Crystal record: Ba4PtSeI2 (P2/m)

Ba4PtSeI2 was derived from Ba4PtSI2 (P2/m) by replacing S by Se.

Method
Structure relaxed by r2SCAN in the program VASP. Also run on that structure: the hybrid HSE06 (VASP). Relaxed separately: PBEsol (VASP) and the machine-learned potential MACE-MPA-0.

Computing times, on virtual CPUs of a shared Intel Xeon server
Method | k-points | One run
r2SCAN (VASP) | 5×8×5 | 3.3 min on 12 CPUs
PBEsol (VASP) | 5×8×5 | 3 min on 6 CPUs
mBEEF (VASP) | 5×8×5 | 6 min on 6 CPUs
HSE06 (VASP) | 4×8×4 | 22 min on 16 CPUs
MACE-MPA-0 | n/a | under 1 s on 1 CPU
One run is the wall time to compute the 8-atom cell from scratch, at fixed geometry with those k-points, plus any analysis of its bands, orbitals and charges, which differs between methods. HSE06 (VASP) takes its exact exchange from every second k-point along each axis.

The formation energy's elemental references include the I2 molecule. HSE06 tends to make a metal's bands too wide and its moments too large, so a GGA is often nearer to measurement. The density of states is a broadened average over interpolated bands, and can be 20% or more from the value at the Fermi level itself.

Structure
The crystal is monoclinic (P2/m). Its primitive cell in JSON:
{"lattice_angstrom": [[8.264, 0.0, 0.0155], [0.0, 4.6588, 0.0], [-2.4395, 0.0, 8.4229]], "species": ["Se", "I", "I", "Ba", "Ba", "Ba", "Ba", "Pt"], "fractional": [[0.5, 0.5, 0.0], [0.0, 0.5, 0.5], [0.5, 0.0, 0.5], [0.2433, 0.0, 0.8015], [0.7567, 0.0, 0.1985], [0.2287, 0.5, 0.2067], [0.7713, 0.5, 0.7933], [0.0, 0.0, 0.0]]}

Stability
At 0 K, MACE-MPA-0 finds no imaginary vibration in a supercell of 64 atoms.

Properties
Property | Method and value
Formation energy (eV/atom) | r2SCAN gives −1.716, PBEsol gives −1.506, MACE-MPA-0 gives −1.483
Volume per atom (Å³) | r2SCAN gives 40.56, PBEsol gives 38.12, MACE-MPA-0 gives 40.78
Bulk modulus (GPa) | MACE-MPA-0 gives 19
Density of states at E_F (states/eV per atom) | r2SCAN gives 0.65, HSE06 gives 0.43, PBEsol gives 0.80

It has no band gap in r2SCAN, and the states at the Fermi level are mainly Ba d and Pt p. It has none in HSE06 either.